Relaxed structures: Pb6SeTe5

In Pb6SeTe5, one Te atom in 10 (site 2 of 3) was replaced by P, As or Sb. All runs used one cell of 24 atoms, in which the atoms and the lattice relaxed.

Pb6SeTe5 (P-1), relaxed in PBE (Quantum ESPRESSO):
{"group": "P-1", "cell": {"a": 4.598, "b": 7.963, "c": 12.163, "alpha": 70.89, "beta": 79.11, "gamma": 89.99}, "sites": [["Pb", "2i", 0.0814, 0.7586, 0.8373], ["Pb", "2i", 0.2514, 0.2577, 0.4973], ["Pb", "2i", 0.4216, 0.7652, 0.1567], ["Se", "1a", 0, 0, 0], ["Te", "1e", 0.5, 0.5, 0], ["Te", "2i", 0.1623, 0.4946, 0.6754], ["Te", "2i", 0.3322, 0.9978, 0.3355]]}

P substituting for Te (site 2 of 3) in Pb6SeTe5 (P-1), 1 in 10, relaxed in PBE (Quantum ESPRESSO):
24
Lattice="-0.032 9.0752 0.0273 2.6005 4.5061 -7.3773 -9.2853 -2.2589 -7.4457" pbc="T T T"
Pb -5.435 9.043 -13.05
Pb -5.607 4.53 -12.93
Te -4.12 2.255 -11.138
Te -4.103 6.781 -11.129
Pb -6.854 2.439 -9.36
Pb -6.824 6.634 -9.353
Pb -2.629 4.455 -9.24
Pb -2.766 9.11 -9.199
Te -5.412 0.009 -7.447
Te -5.314 4.526 -7.407
Te -1.402 6.796 -7.388
Te -1.304 11.314 -7.349
Pb -3.951 2.212 -5.597
Pb -4.087 6.867 -5.555
Pb 0.108 4.688 -5.443
Pb 0.138 8.883 -5.436
Te 1.3 2.253 -3.689
Te -2.614 4.542 -3.667
P 1.284 6.791 -3.675
Te -2.597 9.067 -3.658
Pb -1.109 6.793 -1.865
Pb -1.282 2.279 -1.746
Se 0 0 0
Se -0.016 4.538 0.014

As substituting for Te (site 2 of 3) in Pb6SeTe5 (P-1), 1 in 10, relaxed in PBE (Quantum ESPRESSO):
24
Lattice="-0.0167 9.0915 0.0074 2.6132 4.5348 -7.4114 -9.3027 -2.2621 -7.4634" pbc="T T T"
Pb -5.426 9.079 -13.111
Pb -5.566 4.55 -13.018
Te -4.117 2.273 -11.18
Te -4.097 6.814 -11.181
Pb -6.834 2.408 -9.357
Pb -6.807 6.7 -9.357
Pb -2.642 4.495 -9.295
Pb -2.742 9.126 -9.272
Te -5.395 0.012 -7.461
Te -5.312 4.543 -7.436
Te -1.394 6.821 -7.432
Te -1.311 11.352 -7.407
Pb -3.964 2.238 -5.596
Pb -4.064 6.869 -5.573
Pb 0.101 4.665 -5.511
Pb 0.128 8.956 -5.511
Te 1.307 2.267 -3.706
Te -2.609 4.551 -3.687
As 1.298 6.813 -3.702
Te -2.589 9.091 -3.687
Pb -1.28 2.285 -1.757
Pb -1.14 6.814 -1.85
Se 0 0 0
Se -0.008 4.546 0.004

Sb substituting for Te (site 2 of 3) in Pb6SeTe5 (P-1), 1 in 10, relaxed in PBE (Quantum ESPRESSO):
24
Lattice="-0.0059 9.1266 0.0153 2.6372 4.5491 -7.4699 -9.3245 -2.2881 -7.5116" pbc="T T T"
Pb -5.49 4.552 -13.179
Pb -5.421 9.116 -13.206
Te -4.106 2.266 -11.271
Te -4.103 6.835 -11.269
Pb -2.675 4.548 -9.401
Pb -2.713 9.132 -9.372
Pb -6.78 2.307 -9.342
Pb -6.777 6.785 -9.349
Te -1.363 2.272 -7.504
Te -5.315 4.552 -7.475
Te -1.378 6.835 -7.491
Te -5.331 9.115 -7.462
Pb -3.98 2.256 -5.594
Pb 0.084 4.603 -5.618
Pb -4.018 6.84 -5.566
Pb 0.087 9.081 -5.624
Te 1.319 2.275 -3.735
Te -2.59 4.553 -3.697
Sb 1.316 6.838 -3.727
Te -2.588 9.121 -3.695
Pb -1.272 2.272 -1.76
Pb -1.204 6.835 -1.787
Se 0 0 0
Se -0.003 4.563 0.008
